Relaxed structures: Sr2AuZn

Biaxial strain was applied to Sr2AuZn in the (001) plane. Positive strain is tensile. Indices refer to the conventional cell of the ordered crystal (P21/m). The atoms and the rest of the lattice relaxed, so that the only stress is the imposed one.

Sr2AuZn (P21/m), -1.5% biaxial strain in the (001) plane, relaxed in r2SCAN (VASP):
{"group": "P2_1/m", "cell": {"a": 6.202, "b": 4.453, "c": 9.117, "beta": 107.79}, "sites": [["Au", "2e", 0.1588, 0.75, 0.7815], ["Sr", "2e", 0.2083, 0.75, 0.426], ["Sr", "2e", 0.2792, 0.25, 0.0689], ["Zn", "2e", 0.3472, 0.25, 0.7209]]}

Sr2AuZn (P21/m), -1.5% biaxial strain in the (001) plane, relaxed in PBEsol (VASP):
{"group": "P2_1/m", "cell": {"a": 6.146, "b": 4.406, "c": 8.993, "beta": 108.44}, "sites": [["Au", "2e", 0.1564, 0.75, 0.782], ["Sr", "2e", 0.2091, 0.75, 0.4262], ["Sr", "2e", 0.2795, 0.25, 0.069], ["Zn", "2e", 0.3471, 0.25, 0.7194]]}

Sr2AuZn (P21/m), -0.75% biaxial strain in the (001) plane, relaxed in r2SCAN (VASP):
{"group": "P2_1/m", "cell": {"a": 6.249, "b": 4.487, "c": 9.067, "beta": 108.27}, "sites": [["Au", "2e", 0.1596, 0.75, 0.7812], ["Sr", "2e", 0.2081, 0.75, 0.4261], ["Sr", "2e", 0.2799, 0.25, 0.0688], ["Zn", "2e", 0.3449, 0.25, 0.7193]]}

Sr2AuZn (P21/m), -0.75% biaxial strain in the (001) plane, relaxed in PBEsol (VASP):
{"group": "P2_1/m", "cell": {"a": 6.193, "b": 4.44, "c": 8.937, "beta": 108.94}, "sites": [["Au", "2e", 0.1577, 0.75, 0.7817], ["Sr", "2e", 0.2085, 0.75, 0.4262], ["Sr", "2e", 0.2796, 0.25, 0.0689], ["Zn", "2e", 0.3468, 0.25, 0.7195]]}

Sr2AuZn (P21/m), +0.75% biaxial strain in the (001) plane, relaxed in r2SCAN (VASP):
{"group": "P2_1/m", "cell": {"a": 6.343, "b": 4.555, "c": 8.965, "beta": 109.44}, "sites": [["Au", "2e", 0.1618, 0.75, 0.781], ["Sr", "2e", 0.2067, 0.75, 0.4265], ["Sr", "2e", 0.2807, 0.25, 0.0689], ["Zn", "2e", 0.3451, 0.25, 0.7203]]}

Sr2AuZn (P21/m), +0.75% biaxial strain in the (001) plane, relaxed in PBEsol (VASP):
{"group": "P2_1/m", "cell": {"a": 6.287, "b": 4.507, "c": 8.832, "beta": 110.14}, "sites": [["Au", "2e", 0.1606, 0.75, 0.7815], ["Sr", "2e", 0.2069, 0.75, 0.4261], ["Sr", "2e", 0.2804, 0.25, 0.069], ["Zn", "2e", 0.3464, 0.25, 0.7196]]}

Sr2AuZn (P21/m), +1.5% biaxial strain in the (001) plane, relaxed in r2SCAN (VASP):
{"group": "P2_1/m", "cell": {"a": 6.39, "b": 4.589, "c": 8.921, "beta": 110.14}, "sites": [["Au", "2e", 0.1643, 0.75, 0.7809], ["Sr", "2e", 0.2052, 0.75, 0.4262], ["Sr", "2e", 0.2809, 0.25, 0.0685], ["Zn", "2e", 0.3473, 0.25, 0.7204]]}

Sr2AuZn (P21/m), +1.5% biaxial strain in the (001) plane, relaxed in PBEsol (VASP):
{"group": "P2_1/m", "cell": {"a": 6.333, "b": 4.54, "c": 8.786, "beta": 110.86}, "sites": [["Au", "2e", 0.1621, 0.75, 0.7814], ["Sr", "2e", 0.2061, 0.75, 0.426], ["Sr", "2e", 0.281, 0.25, 0.0691], ["Zn", "2e", 0.3459, 0.25, 0.7197]]}

Sr2AuZn (P21/m), +1.5% biaxial strain in the (001) plane, other dimensions held, relaxed in r2SCAN (VASP):
{"group": "P2_1/m", "cell": {"a": 6.39, "b": 4.589, "c": 9.031, "beta": 109.08}, "sites": [["Au", "2e", 0.1642, 0.75, 0.7802], ["Sr", "2e", 0.2052, 0.75, 0.4263], ["Sr", "2e", 0.2813, 0.25, 0.0682], ["Zn", "2e", 0.3444, 0.25, 0.7204]]}

Sr2AuZn (P21/m), +1.5% biaxial strain in the (001) plane, other dimensions held, relaxed in PBEsol (VASP):
{"group": "P2_1/m", "cell": {"a": 6.333, "b": 4.54, "c": 8.898, "beta": 109.77}, "sites": [["Au", "2e", 0.1625, 0.75, 0.7808], ["Sr", "2e", 0.2054, 0.75, 0.4261], ["Sr", "2e", 0.281, 0.25, 0.0686], ["Zn", "2e", 0.3451, 0.25, 0.7203]]}
